Relaxed structures: TiNbCN

Biaxial strain was applied to TiNbCN in the (001) plane. Positive strain is tensile. Indices refer to the conventional cell of the ordered crystal (Cm). The atoms and the rest of the lattice relaxed, so that the only stress is the imposed one.

TiNbCN (Cm), -1.5% biaxial strain in the (001) plane, relaxed in r2SCAN (VASP):
{"group": "Cm", "cell": {"a": 13.296, "b": 3.037, "c": 6.244, "beta": 103.04}, "sites": [["C", "2a", 0.0016, 0.5, 0.7434], ["C", "2a", 0.1697, 0, 0.0783], ["C", "2a", 0.4979, 0, 0.256], ["N", "2a", 0.1662, 0, 0.5882], ["N", "2a", 0.3297, 0.5, 0.9215], ["N", "2a", 0.3351, 0.5, 0.4119], ["Nb", "2a", 0.0004, 0, 0.001], ["Nb", "2a", 0.1637, 0.5, 0.3242], ["Nb", "2a", 0.3372, 0, 0.6702], ["Ti", "2a", 0.0009, 0, 0.5001], ["Ti", "2a", 0.1632, 0.5, 0.8392], ["Ti", "2a", 0.3343, 0, 0.1662]]}

TiNbCN (Cm), -1.5% biaxial strain in the (001) plane, relaxed in PBEsol (VASP):
{"group": "Cm", "cell": {"a": 13.185, "b": 3.015, "c": 6.194, "beta": 102.93}, "sites": [["C", "2a", 0.0021, 0.5, 0.7441], ["C", "2a", 0.3306, 0.5, 0.9219], ["C", "2a", 0.4983, 0, 0.2562], ["N", "2a", 0.1644, 0, 0.5887], ["N", "2a", 0.17, 0, 0.0788], ["N", "2a", 0.3344, 0.5, 0.4113], ["Nb", "2a", 0.164, 0.5, 0.3317], ["Nb", "2a", 0.3352, 0, 0.6735], ["Nb", "2a", 0.4997, 0.5, 0.9992], ["Ti", "2a", 0.1661, 0.5, 0.8332], ["Ti", "2a", 0.336, 0, 0.1616], ["Ti", "2a", 0.4991, 0.5, 0.4998]]}

TiNbCN (Cm), -0.75% biaxial strain in the (001) plane, relaxed in r2SCAN (VASP):
{"group": "Cm", "cell": {"a": 13.397, "b": 3.06, "c": 6.217, "beta": 103.25}, "sites": [["C", "2a", 0.0016, 0.5, 0.7433], ["C", "2a", 0.1697, 0, 0.0786], ["C", "2a", 0.4979, 0, 0.2559], ["N", "2a", 0.1664, 0, 0.5881], ["N", "2a", 0.3297, 0.5, 0.921], ["N", "2a", 0.335, 0.5, 0.4124], ["Nb", "2a", 0.0006, 0, 0.0009], ["Nb", "2a", 0.1633, 0.5, 0.3242], ["Nb", "2a", 0.3378, 0, 0.6708], ["Ti", "2a", 0.0008, 0, 0.5001], ["Ti", "2a", 0.1628, 0.5, 0.8388], ["Ti", "2a", 0.3344, 0, 0.166]]}

TiNbCN (Cm), -0.75% biaxial strain in the (001) plane, relaxed in PBEsol (VASP):
{"group": "Cm", "cell": {"a": 13.285, "b": 3.038, "c": 6.168, "beta": 103.16}, "sites": [["C", "2a", 0.0017, 0.5, 0.7438], ["C", "2a", 0.1694, 0, 0.0783], ["C", "2a", 0.498, 0, 0.2558], ["N", "2a", 0.1658, 0, 0.5887], ["N", "2a", 0.33, 0.5, 0.9208], ["N", "2a", 0.3354, 0.5, 0.4117], ["Nb", "2a", 0.0004, 0, 0.0007], ["Nb", "2a", 0.1645, 0.5, 0.3266], ["Nb", "2a", 0.3365, 0, 0.6687], ["Ti", "2a", 0.0008, 0, 0.5002], ["Ti", "2a", 0.1636, 0.5, 0.838], ["Ti", "2a", 0.3339, 0, 0.1666]]}

TiNbCN (Cm), +0.75% biaxial strain in the (001) plane, relaxed in r2SCAN (VASP):
{"group": "Cm", "cell": {"a": 13.6, "b": 3.106, "c": 6.167, "beta": 103.66}, "sites": [["C", "2a", 0.0019, 0.5, 0.7443], ["C", "2a", 0.3305, 0.5, 0.9207], ["C", "2a", 0.4982, 0, 0.2568], ["N", "2a", 0.1653, 0, 0.5866], ["N", "2a", 0.1702, 0, 0.0797], ["N", "2a", 0.3333, 0.5, 0.4121], ["Nb", "2a", 0.161, 0.5, 0.328], ["Nb", "2a", 0.3375, 0, 0.6758], ["Nb", "2a", 0.4993, 0.5, 0.9995], ["Ti", "2a", 0.1653, 0.5, 0.8343], ["Ti", "2a", 0.338, 0, 0.1623], ["Ti", "2a", 0.4994, 0.5, 0.5]]}

TiNbCN (Cm), +0.75% biaxial strain in the (001) plane, relaxed in PBEsol (VASP):
{"group": "Cm", "cell": {"a": 13.486, "b": 3.084, "c": 6.117, "beta": 103.63}, "sites": [["C", "2a", 0.0017, 0.5, 0.7437], ["C", "2a", 0.1692, 0, 0.079], ["C", "2a", 0.4982, 0, 0.2556], ["N", "2a", 0.1661, 0, 0.5888], ["N", "2a", 0.3301, 0.5, 0.9201], ["N", "2a", 0.3351, 0.5, 0.4122], ["Nb", "2a", 0.0006, 0, 0.0005], ["Nb", "2a", 0.1638, 0.5, 0.3268], ["Nb", "2a", 0.3374, 0, 0.6696], ["Ti", "2a", 0.0006, 0, 0.5002], ["Ti", "2a", 0.1629, 0.5, 0.837], ["Ti", "2a", 0.3342, 0, 0.1664]]}

TiNbCN (Cm), +1.5% biaxial strain in the (001) plane, relaxed in r2SCAN (VASP):
{"group": "Cm", "cell": {"a": 13.701, "b": 3.129, "c": 6.143, "beta": 103.85}, "sites": [["C", "2a", 0.0018, 0.5, 0.7444], ["C", "2a", 0.3306, 0.5, 0.9203], ["C", "2a", 0.4982, 0, 0.2568], ["N", "2a", 0.1654, 0, 0.5861], ["N", "2a", 0.17, 0, 0.0801], ["N", "2a", 0.3332, 0.5, 0.4122], ["Nb", "2a", 0.1603, 0.5, 0.3274], ["Nb", "2a", 0.3381, 0, 0.6759], ["Nb", "2a", 0.4993, 0.5, 0.9996], ["Ti", "2a", 0.1651, 0.5, 0.8343], ["Ti", "2a", 0.3385, 0, 0.1628], ["Ti", "2a", 0.4995, 0.5, 0.5]]}

TiNbCN (Cm), +1.5% biaxial strain in the (001) plane, relaxed in PBEsol (VASP):
{"group": "Cm", "cell": {"a": 13.586, "b": 3.107, "c": 6.092, "beta": 103.85}, "sites": [["C", "2a", 0.0017, 0.5, 0.7445], ["C", "2a", 0.3309, 0.5, 0.9207], ["C", "2a", 0.4983, 0, 0.2564], ["N", "2a", 0.165, 0, 0.5875], ["N", "2a", 0.1697, 0, 0.0803], ["N", "2a", 0.3337, 0.5, 0.4112], ["Nb", "2a", 0.162, 0.5, 0.3301], ["Nb", "2a", 0.3365, 0, 0.673], ["Nb", "2a", 0.4993, 0.5, 0.9995], ["Ti", "2a", 0.1657, 0.5, 0.8336], ["Ti", "2a", 0.3375, 0, 0.1636], ["Ti", "2a", 0.4996, 0.5, 0.4998]]}

TiNbCN (Cm), +1.5% biaxial strain in the (001) plane, other dimensions held, relaxed in r2SCAN (VASP):
{"group": "Cm", "cell": {"a": 13.701, "b": 3.129, "c": 6.196, "beta": 103.65}, "sites": [["C", "2a", 0.0016, 0.5, 0.7434], ["C", "2a", 0.1694, 0, 0.0797], ["C", "2a", 0.4982, 0, 0.2554], ["N", "2a", 0.1668, 0, 0.5873], ["N", "2a", 0.3301, 0.5, 0.9198], ["N", "2a", 0.3346, 0.5, 0.4141], ["Nb", "2a", 0.0008, 0, 0.0006], ["Nb", "2a", 0.162, 0.5, 0.3236], ["Nb", "2a", 0.3396, 0, 0.6725], ["Ti", "2a", 0.0006, 0, 0.5], ["Ti", "2a", 0.1615, 0.5, 0.8378], ["Ti", "2a", 0.3349, 0, 0.1656]]}

TiNbCN (Cm), +1.5% biaxial strain in the (001) plane, other dimensions held, relaxed in PBEsol (VASP):
{"group": "Cm", "cell": {"a": 13.586, "b": 3.107, "c": 6.146, "beta": 103.6}, "sites": [["C", "2a", 0.0016, 0.5, 0.7439], ["C", "2a", 0.1691, 0, 0.0793], ["C", "2a", 0.4984, 0, 0.2554], ["N", "2a", 0.1663, 0, 0.5882], ["N", "2a", 0.3303, 0.5, 0.9197], ["N", "2a", 0.3349, 0.5, 0.4128], ["Nb", "2a", 0.0007, 0, 0.0006], ["Nb", "2a", 0.1635, 0.5, 0.3263], ["Nb", "2a", 0.3379, 0, 0.67], ["Ti", "2a", 0.0005, 0, 0.5002], ["Ti", "2a", 0.1624, 0.5, 0.8371], ["Ti", "2a", 0.3343, 0, 0.1664]]}
